Relaxed structures: SiCO4

The amount of N in SiCO4 was varied, by putting it in place of one O atom (site 1 of 2) in cells of 24 and 12 atoms. In each cell the atoms and the lattice relaxed.

N substituting for O (site 1 of 2) in SiCO4 (C2221), 6.25% N, spin-polarized, relaxed in PBE (VASP):
24
Lattice="-6.3822 -0.017 0.0126 -0.0171 -6.3729 -0.0024 3.1871 3.1973 6.2813" pbc="T T T"
Si -5.141 -0.006 0.028
N -3.02 -4.483 0.373
O 0.2 -1.202 0.421
O -1.095 -2.8 1.346
O -4.338 0.32 1.421
C -3.239 -5.205 1.575
C 0.004 -1.968 1.56
O -5.256 -2.791 1.792
O -2.096 0.359 1.794
O -3.441 -4.414 2.712
O -0.212 -1.209 2.706
Si -1.234 -0.002 3.145
Si -4.443 -3.189 3.156
O -3.407 -1.993 3.602
O -0.227 1.221 3.582
O 1.067 -3.545 4.475
O -2.086 -0.386 4.483
C -3.19 -1.205 4.724
C -0.015 1.997 4.715
O -1.149 -3.581 4.948
O 2.086 -0.365 4.927
O -2.973 -1.948 5.878
O 0.232 1.246 5.863
Si 1.242 0.015 6.28

N substituting for O (site 1 of 2) in SiCO4 (C2221), 12.5% N, spin-polarized, relaxed in PBE (VASP):
12
Lattice="3.1981 -3.189 -0.0156 3.2261 3.2171 -0.0108 -0.026 0.0051 6.2543" pbc="T T T"
Si 1.271 0.02 0.009
N 3.386 1.951 0.341
O 2.092 0.347 1.395
C 3.19 1.217 1.539
O 4.334 0.427 1.75
O 2.98 2.009 2.676
Si 5.17 0.036 3.108
O 2.977 -1.986 3.569
O 4.28 -0.343 4.423
C 3.193 -1.182 4.681
O 2.074 -0.388 4.909
O 3.456 -1.911 5.84
